Relaxed structures: SiS2

In SiS2, one Si atom in 12 (site 3 of 3) was replaced by Co, Ni or Au. All runs used one cell of 36 atoms, in which the atoms and the lattice relaxed.

SiS2 (P21/c), relaxed in r2SCAN+rVV10:
{"group": "P2_1/c", "cell": {"a": 7.319, "b": 7.481, "c": 14.821, "beta": 102.51}, "sites": [["S", "4e", 0.0846, 0.1274, 0.9209], ["S", "4e", 0.0849, 0.613, 0.9052], ["S", "4e", 0.2286, 0.6216, 0.2349], ["S", "4e", 0.2598, 0.1369, 0.2504], ["S", "4e", 0.4111, 0.1336, 0.5843], ["S", "4e", 0.4163, 0.6167, 0.5744], ["Si", "4e", 0.0576, 0.1387, 0.3358], ["Si", "4e", 0.2016, 0.1299, 0.6655], ["Si", "4e", 0.3656, 0.1304, 0.0008]]}

Co substituting for Si (site 3 of 3) in SiS2 (P21/c), 1 in 12, spin-polarized, relaxed in HSE06:
36
Lattice="7.4954 -0.1457 0.0869 -0.148 7.6541 0.0103 -2.9533 0.0766 14.9687" pbc="T T T"
Co 2.62 1.032 0.045
Si 4.794 6.421 0.069
S 2.911 6.737 0.996
S 2.688 2.846 1.3
S 6.554 6.508 1.261
S 6.532 2.898 1.633
Si 0.948 2.942 2.502
Si 6.517 4.808 2.572
S 0.916 4.866 3.45
S 1.16 1.225 3.766
S 4.801 4.863 3.855
S 5.074 0.837 4.152
Si -0.542 1.156 5.057
Si 4.968 6.586 5.115
S -0.652 6.902 6.023
S -0.604 2.875 6.333
S 3.177 6.509 6.295
S 3.048 2.896 6.506
Si 1.174 2.842 7.527
Si 3.193 4.764 7.529
S 1.318 4.71 8.55
S 4.962 4.724 8.737
S 1.192 1.09 8.752
S 5.013 0.692 9.034
Si -0.599 1.017 9.931
Si 4.916 6.445 10.009
S -0.693 6.765 10.897
S -0.458 2.747 11.171
S 3.23 6.386 11.33
S 3.428 2.767 11.629
Si -2.153 2.745 12.491
Si 3.483 4.672 12.578
S -2.115 4.664 13.44
S -2.135 1.042 13.742
S 1.739 4.747 13.835
S 1.642 0.725 14.106

Co substituting for Si (site 3 of 3) in SiS2 (P21/c), 1 in 12, spin-polarized, relaxed in PBEsol (doubtful):
36
Lattice="7.3764 -0.1095 -0.0124 -0.1099 7.6294 -0.0094 -3.0995 0.023 14.1679" pbc="T T T"
Co 2.672 0.965 0.024
S 2.647 2.775 1.073
S 6.54 6.533 1.06
S 2.898 6.782 1.067
S 6.364 2.876 1.314
Si 0.889 2.851 2.298
Si 6.403 4.785 2.29
S 0.902 4.744 3.316
S 1.107 1.101 3.517
S 4.613 4.804 3.484
S 4.863 0.828 3.702
Si -0.646 1.089 4.748
Si 4.762 6.57 4.697
S -0.735 6.815 5.722
S 2.963 6.539 5.872
S -0.75 2.842 5.981
S 2.916 2.912 5.976
Si 1.086 2.806 7.089
Si 3.06 4.756 7.058
S 1.232 4.649 8.174
S 4.887 4.723 8.18
S 1.175 1.012 8.257
S 4.867 0.739 8.42
Si -0.623 1.001 9.435
Si 4.789 6.478 9.41
S -0.722 6.752 10.454
S -0.459 2.779 10.612
S 3.035 6.448 10.652
S 3.277 2.779 10.833
Si 3.248 4.67 11.834
Si -2.21 2.786 11.863
S -2.225 4.696 12.828
S 1.459 4.667 13.021
S 1.363 0.67 13.092
S -2.235 1.062 13.134
Si 1.596 6.487 14.142

Co substituting for Si (site 3 of 3) in SiS2 (P21/c), 1 in 12, spin-polarized, relaxed in r2SCAN:
36
Lattice="7.4114 -0.0943 0.0203 -0.095 7.605 0.0187 -3.0496 0.0705 14.694" pbc="T T T"
Co 2.631 1.007 0.043
S 2.801 6.661 0.934
S 2.722 2.856 1.217
S 6.497 6.519 1.201
S 6.465 2.906 1.486
Si 0.97 2.898 2.418
Si 6.447 4.796 2.47
S 0.924 4.791 3.432
S 1.149 1.154 3.659
S 4.707 4.834 3.727
S 4.95 0.865 3.951
Si -0.577 1.117 4.928
Si 4.872 6.579 4.959
S -0.656 6.826 5.932
S 3.082 6.527 6.141
S -0.655 2.848 6.192
S 2.99 2.905 6.312
Si 1.135 2.827 7.372
Si 3.127 4.765 7.357
S 1.27 4.688 8.415
S 4.921 4.736 8.529
S 1.184 1.075 8.601
S 4.933 0.763 8.774
Si -0.611 1.019 9.778
Si 4.858 6.476 9.778
S -0.684 6.726 10.775
S -0.488 2.745 11.028
S 3.132 6.446 11.047
S 3.304 2.811 11.31
Si -2.224 2.734 12.306
Si 3.335 4.71 12.28
S -2.2 4.653 13.259
S -2.262 1.011 13.545
S 1.561 4.793 13.485
S 1.525 0.865 13.839
Si 1.67 6.531 14.716

Co substituting for Si (site 3 of 3) in SiS2 (P21/c), 1 in 12, spin-polarized, relaxed in r2SCAN+rVV10:
36
Lattice="7.3349 -0.0668 -0.0286 -0.0663 7.5583 0.0162 -3.1134 0.0533 14.358" pbc="T T T"
Co 2.617 1.002 0.031
S 2.764 6.606 0.929
S 2.731 2.868 1.144
S 6.462 6.506 1.136
S 6.398 2.891 1.367
Si 0.977 2.859 2.348
Si 6.38 4.769 2.372
S 0.922 4.727 3.403
S 1.14 1.093 3.559
S 4.61 4.79 3.586
S 4.841 0.87 3.756
Si -0.612 1.083 4.791
Si 4.771 6.553 4.79
S -0.679 6.755 5.81
S -0.71 2.824 6.036
S 2.984 6.529 5.974
S 2.93 2.904 6.095
Si 1.094 2.801 7.185
Si 3.063 4.75 7.162
S 1.226 4.649 8.252
S 4.876 4.72 8.297
S 1.175 1.035 8.389
S 4.856 0.797 8.501
Si 4.791 6.475 9.521
Si -0.617 1.011 9.566
S -0.688 6.688 10.592
S 3.035 6.468 10.744
S -0.5 2.75 10.795
S 3.208 2.822 10.949
Si 3.21 4.707 11.944
Si -2.264 2.724 12.029
S -2.256 4.635 12.99
S 1.428 4.761 13.124
S -2.357 0.991 13.259
S 1.436 0.883 13.453
Si 1.552 6.51 14.343

Ni substituting for Si (site 3 of 3) in SiS2 (P21/c), 1 in 12, relaxed in HSE06:
36
Lattice="7.5604 -0.2092 0.0669 -0.2128 7.7472 -0.0516 -3.0197 -0.0135 14.6381" pbc="T T T"
Si 4.806 6.42 0.002
S 2.462 2.768 0.965
S 2.983 6.827 0.994
S 6.596 6.491 1.147
S 6.399 2.847 1.478
Si 0.782 2.869 2.267
Si 6.52 4.759 2.407
S 0.888 4.782 3.231
S 1.061 1.182 3.55
S 4.807 4.825 3.694
S 5.062 0.729 4.015
Si -0.599 1.126 4.896
Si 4.93 6.575 4.919
S -0.74 6.973 5.816
S 3.136 6.484 6.09
S -0.639 2.855 6.161
S 3.014 2.861 6.314
Si 1.144 2.818 7.347
Si 3.169 4.737 7.322
S 1.302 4.691 8.36
S 4.964 4.716 8.493
S 1.163 1.074 8.584
S 5.052 0.601 8.85
Si -0.626 1.009 9.768
Si 4.906 6.444 9.757
S -0.779 6.853 10.679
S -0.464 2.754 10.989
S 3.2 6.339 11.052
S 3.502 2.672 11.385
Si -2.16 2.821 12.308
Si 3.466 4.609 12.281
S -2.193 4.774 13.166
S 1.685 4.629 13.482
S 1.581 0.477 13.695
S -2.18 1.184 13.663
Ni -0.298 0.869 14.638

Ni substituting for Si (site 3 of 3) in SiS2 (P21/c), 1 in 12, relaxed in PBEsol:
36
Lattice="7.4321 -0.1853 -0.0014 -0.1852 7.7381 -0.0245 -3.0976 0.0221 13.9837" pbc="T T T"
Ni 2.722 0.898 0
S 2.536 2.794 0.927
S 6.574 6.529 1.044
S 2.94 6.836 1.04
S 6.308 2.864 1.299
Si 0.816 2.876 2.182
Si 6.421 4.773 2.261
S 0.897 4.769 3.211
S 1.072 1.139 3.413
S 4.627 4.823 3.449
S 4.894 0.758 3.651
Si 4.748 6.611 4.634
Si -0.662 1.113 4.667
S -0.796 6.947 5.628
S 2.942 6.568 5.797
S -0.765 2.869 5.897
S 2.904 2.932 5.887
Si 1.074 2.829 7.001
Si 3.049 4.776 6.968
S 1.223 4.671 8.088
S 4.891 4.749 8.068
S 1.165 1.037 8.17
S 4.913 0.668 8.33
Si -0.639 1.024 9.343
Si 4.782 6.509 9.292
S -0.797 6.879 10.337
S -0.482 2.813 10.506
S 3.014 6.437 10.513
S 3.313 2.733 10.727
Si 3.261 4.653 11.68
Si -2.232 2.854 11.765
S -2.266 4.803 12.651
S 1.434 0.532 12.929
S 1.464 4.643 12.859
S -2.287 1.176 13.072
Si 1.634 6.465 13.956

Ni substituting for Si (site 3 of 3) in SiS2 (P21/c), 1 in 12, relaxed in r2SCAN:
36
Lattice="7.471 -0.1747 0.0044 -0.1763 7.6901 -0.0291 -3.103 0.0116 14.4848" pbc="T T T"
S 2.531 2.762 1.026
S 2.94 6.766 1.002
S 6.557 6.489 1.109
S 6.36 2.85 1.391
Si 0.82 2.852 2.281
Si 6.45 4.751 2.354
S 0.891 4.751 3.286
S 1.056 1.136 3.543
S 4.701 4.796 3.6
S 4.939 0.759 3.861
Si -0.645 1.103 4.841
Si 4.813 6.558 4.816
S -0.773 6.897 5.798
S 3.02 6.496 5.99
S -0.713 2.842 6.093
S 2.94 2.875 6.187
Si 3.082 4.742 7.216
Si 1.087 2.813 7.255
S 1.231 4.68 8.287
S 4.887 4.721 8.371
S 1.14 1.062 8.483
S 4.943 0.666 8.664
Si 4.815 6.463 9.618
Si -0.652 1.021 9.667
S -0.789 6.818 10.627
S -0.513 2.78 10.873
S 3.083 6.396 10.885
S 3.344 2.725 11.152
Si 3.31 4.642 12.095
Si -2.237 2.818 12.165
S -2.266 4.756 13.063
S 1.527 4.654 13.29
S 1.471 0.564 13.47
S -2.274 1.15 13.474
Ni -0.385 0.914 14.474
Si 1.654 6.43 14.457

Ni substituting for Si (site 3 of 3) in SiS2 (P21/c), 1 in 12, relaxed in r2SCAN+rVV10:
36
Lattice="7.3853 -0.1355 -0.0539 -0.1353 7.6273 -0.0079 -3.1787 0.0317 14.1972" pbc="T T T"
S 2.901 6.801 0.935
S 2.576 2.733 1.047
S 6.528 6.484 1.08
S 6.298 2.851 1.303
Si 0.835 2.813 2.264
Si 6.376 4.736 2.293
S 0.893 4.694 3.299
S 1.049 1.075 3.496
S 4.585 4.771 3.476
S 4.82 0.793 3.683
Si -0.688 1.074 4.742
Si 4.699 6.541 4.68
S -0.803 6.81 5.73
S 2.908 6.508 5.856
S -0.779 2.823 5.973
S 2.869 2.884 6.003
Si 1.037 2.796 7.103
Si 3.005 4.738 7.054
S 1.175 4.65 8.157
S 4.829 4.714 8.172
S 1.122 1.034 8.309
S 4.849 0.725 8.406
Si 4.738 6.468 9.396
Si -0.67 1.02 9.487
S -0.795 6.767 10.491
S 2.978 6.441 10.617
S -0.551 2.783 10.686
S 3.204 2.774 10.82
Si 3.17 4.669 11.804
Si -2.314 2.797 11.927
S -2.33 4.726 12.848
S 1.386 4.679 12.989
S 1.467 0.65 13.087
S -2.412 1.143 13.241
Ni -0.406 1.032 14.035
Si 1.551 6.461 14.145
